Relaxed structures: FeCoPdNi

Superlattices of FeCoPdNi and FeCoPtNi were built with (001) interfaces. Each has n planes of Pd and then n of Pt, and n was varied. Indices refer to the conventional cell of the ordered crystal (Pmmm). On the tetragonal axes of the simpler crystal in which Fe and Co aren't told apart, (001) is of the type {001}. Each stands free: its atoms and lattice relaxed, so the two kinds of layer share one in-plane lattice. The two pure crystals are given unstrained, in the same structure.

Fe2Co2PdPtNi2 (Pmmm), 2 + 2 superlattice, spin-polarized, relaxed in PBEsol (VASP):
{"group": "Pmmm", "cell": {"a": 3.573, "b": 3.595, "c": 14.753}, "sites": [["Co", "1f", 0.5, 0.5, 0], ["Co", "1h", 0.5, 0.5, 0.5], ["Co", "2t", 0.5, 0.5, 0.2504], ["Fe", "1a", 0, 0, 0], ["Fe", "1c", 0, 0, 0.5], ["Fe", "2q", 0, 0, 0.2506], ["Ni", "2s", 0.5, 0, 0.1254], ["Ni", "2s", 0.5, 0, 0.3754], ["Pd", "2r", 0, 0.5, 0.3754], ["Pt", "2r", 0, 0.5, 0.1255]]}
